Relaxed structures: AgNCO

In AgNCO, one N atom in 8 was replaced by Ge, As or Sn. All runs used one cell of 32 atoms, in which the atoms and the lattice relaxed.

Ge substituting for N in AgNCO (P21/m), 1 in 8, spin-polarized, relaxed in r2SCAN+D3(BJ):
32
Lattice="0.0096 6.6425 -5.5688 0.0096 -6.6425 -5.5688 -6.585 0 -5.5675" pbc="T T T"
C -4.231 1.581 -13.378
O -4.927 -1.661 -13.311
N -3.833 1.683 -12.25
Ag -3.776 -3.229 -10.919
Ag -3.776 -0.092 -10.919
Ge -5.907 -1.661 -10.364
N -2.494 -1.661 -9.99
N -5.935 4.982 -9.904
O -1.498 1.562 -9.169
O -4.646 -5.188 -8.92
O -4.646 1.867 -8.92
C -2.151 -1.661 -8.834
C -5.444 4.982 -8.812
C -2.273 4.982 -8.754
C -5.363 -1.661 -8.552
C -1.071 1.796 -8.08
C -4.241 1.74 -7.81
O -1.769 -1.661 -7.71
O -1.908 4.982 -7.628
O -4.957 -1.661 -7.47
N -0.65 -5.343 -6.988
N -0.65 2.022 -6.988
N -3.843 1.638 -6.681
Ag -0.048 -3.828 -5.573
Ag -0.048 0.506 -5.573
Ag -0.137 3.488 -5.587
Ag -0.137 6.476 -5.587
Ag -3.155 -3.344 -5.513
Ag -3.155 0.022 -5.513
N -2.628 -1.661 -4.339
O -1.507 1.76 -3.6
C -1.08 1.526 -2.511

Ge substituting for N in AgNCO (P21/m), 1 in 8, spin-polarized, relaxed in rVV10:
32
Lattice="0.0751 6.8536 -5.6399 0.0751 -6.8536 -5.6399 -6.5662 0 -5.561" pbc="T T T"
C -5.328 -1.713 -14.474
C -4.08 1.619 -13.482
O -4.77 -1.713 -13.417
N -3.656 1.709 -12.349
Ag -3.633 -3.353 -11.011
Ag -3.633 -0.073 -11.011
Ge -5.851 -1.713 -10.529
N -2.476 -1.713 -10.029
N -5.958 5.14 -9.907
O -1.389 1.678 -9.251
O -4.581 -5.353 -8.957
O -4.581 1.926 -8.957
C -2.102 -1.713 -8.873
C -2.205 5.14 -8.91
C -5.367 -1.713 -8.644
C -0.948 1.912 -8.155
C -4.155 1.807 -7.843
O -1.782 5.14 -7.794
O -1.692 -1.713 -7.746
O -4.964 -1.713 -7.551
N -0.507 -5.553 -7.056
N -0.507 2.126 -7.056
N -3.731 1.718 -6.709
Ag -0.016 -3.948 -5.652
Ag -0.016 0.521 -5.652
Ag -3.139 -3.456 -5.567
Ag -3.139 0.029 -5.567
Ag -0.036 3.6 -5.638
Ag -0.036 6.68 -5.638
N -2.688 -1.713 -4.417
O -1.464 1.748 -3.611
C -1.023 1.515 -2.515

As substituting for N in AgNCO (P21/m), 1 in 8, relaxed in r2SCAN+D3(BJ):
32
Lattice="-0.2207 6.1811 -5.6502 -0.2207 -6.1811 -5.6502 -7.1667 0 -5.9224" pbc="T T T"
O -5.807 -1.545 -13.823
C -5.102 1.496 -13.754
N -4.682 1.55 -12.633
Ag -7.377 3.118 -11.55
Ag -7.377 6.154 -11.55
Ag -3.78 0.009 -11.375
Ag -3.976 3.089 -11.393
As -6.129 -1.545 -10.958
N -6.444 4.636 -10.396
N -2.749 -1.545 -10.202
C -6.04 4.636 -9.263
O -5.319 -4.748 -9.207
C -6.133 -1.545 -9.161
O -1.922 1.573 -9.177
O -5.319 1.658 -9.207
C -2.775 4.636 -9.053
C -2.494 -1.545 -9.028
C -4.882 1.595 -8.104
C -1.523 1.666 -8.057
O -5.9 -1.545 -8.022
O -2.199 -1.545 -7.875
O -2.356 4.636 -7.947
N -4.461 1.54 -6.982
N -1.163 -4.841 -6.922
N -1.163 1.75 -6.922
Ag -3.755 0.001 -5.742
Ag -3.559 3.082 -5.725
Ag -0.706 -3.22 -5.53
Ag -0.706 0.129 -5.53
N -2.93 -1.545 -4.546
O -1.701 1.518 -3.526
C -1.303 1.425 -2.407

As substituting for N in AgNCO (P21/m), 1 in 8, relaxed in rVV10:
32
Lattice="-0.0978 6.49 -5.6747 -0.0978 -6.49 -5.6747 -7.0826 0 -5.7956" pbc="T T T"
O -5.485 -1.623 -13.724
C -4.809 1.529 -13.697
N -4.336 1.578 -12.582
Ag -3.745 3.219 -11.388
Ag -7.174 3.315 -11.448
Ag -7.174 6.42 -11.448
Ag -3.546 -0.017 -11.336
As -6.032 -1.623 -10.924
N -6.407 4.868 -10.225
N -2.665 -1.623 -10.143
O -1.762 1.649 -9.212
O -5.189 -5.016 -9.119
C -6.014 -1.623 -9.083
O -5.189 1.771 -9.119
C -5.913 4.868 -9.12
C -2.624 4.868 -9.092
C -2.355 -1.623 -8.971
C -1.319 1.78 -8.099
C -4.711 1.716 -8.023
O -2.138 4.868 -8.001
O -5.737 -1.623 -7.945
O -2.013 -1.623 -7.821
N -0.902 -5.134 -6.976
N -0.902 1.889 -6.976
N -4.238 1.667 -6.907
Ag -3.647 0.026 -5.714
Ag -3.448 3.262 -5.662
Ag -0.548 -3.494 -5.534
Ag -0.548 0.249 -5.534
N -2.996 -1.623 -4.537
O -1.664 1.596 -3.538
C -1.221 1.465 -2.425

Sn substituting for N in AgNCO (P21/m), 1 in 8, spin-polarized, relaxed in r2SCAN+D3(BJ):
32
Lattice="-0.2783 5.9495 -5.7665 -0.2783 -5.9495 -5.7665 -7.6164 0 -6.1294" pbc="T T T"
O -6.339 -1.487 -14.232
N -4.95 1.535 -13.012
Ag -4.056 -0.04 -11.718
Ag -4.356 2.966 -11.613
Sn -6.456 -1.487 -11.428
Ag -0.591 0.016 -11.438
N -6.864 4.462 -10.71
N -2.774 -1.487 -10.508
C -6.492 4.462 -9.566
O -5.567 -4.501 -9.457
O -5.567 1.526 -9.457
C -2.684 -1.487 -9.308
O -1.946 1.578 -9.323
C -6.487 -1.487 -9.217
C -3.14 4.462 -9.21
C -5.114 -4.451 -8.356
C -5.114 1.476 -8.356
C -1.633 1.65 -8.178
O -6.132 -1.487 -8.126
O -2.554 -1.487 -8.125
O -2.634 4.462 -8.14
N -4.672 1.439 -7.246
N -1.365 -4.683 -7.011
N -1.365 1.708 -7.011
Ag -3.778 3.015 -5.952
Ag -1.073 -2.85 -5.807
Ag -1.073 -0.124 -5.807
Ag -4.077 0.009 -5.847
Ag -0.313 2.959 -5.671
N -3.348 -1.487 -4.541
O -1.668 1.397 -3.557
C -1.355 1.325 -2.412

Sn substituting for N in AgNCO (P21/m), 1 in 8, spin-polarized, relaxed in rVV10:
32
Lattice="-0.1735 6.1165 -5.8319 -0.1735 -6.1165 -5.8319 -7.6105 0 -6.0607" pbc="T T T"
O -6.124 -1.529 -14.248
N -4.703 1.569 -13.082
Ag -3.828 -0.001 -11.805
Ag -4.2 3.045 -11.67
Ag -0.372 0.019 -11.562
Sn -6.292 -1.529 -11.474
N -2.713 -1.529 -10.595
N -6.907 4.587 -10.622
C -6.452 4.587 -9.5
O -5.531 -4.624 -9.439
C -2.627 -1.529 -9.383
O -5.531 1.566 -9.439
O -1.793 1.618 -9.422
C -3.048 4.587 -9.263
C -6.418 -1.529 -9.201
C -5.03 -4.58 -8.35
C -5.03 1.522 -8.35
C -1.443 1.691 -8.275
O -2.503 -1.529 -8.19
O -2.487 4.587 -8.208
O -6.103 -1.529 -8.087
N -4.529 1.489 -7.25
N -1.131 -4.79 -7.108
N -1.131 1.732 -7.108
Ag -3.655 3.06 -5.973
Ag -0.98 -2.909 -5.88
Ag -0.98 -0.15 -5.88
Ag -4.027 0.013 -5.839
Ag -0.199 3.039 -5.73
N -3.442 -1.529 -4.501
O -1.62 1.44 -3.59
C -1.269 1.368 -2.443
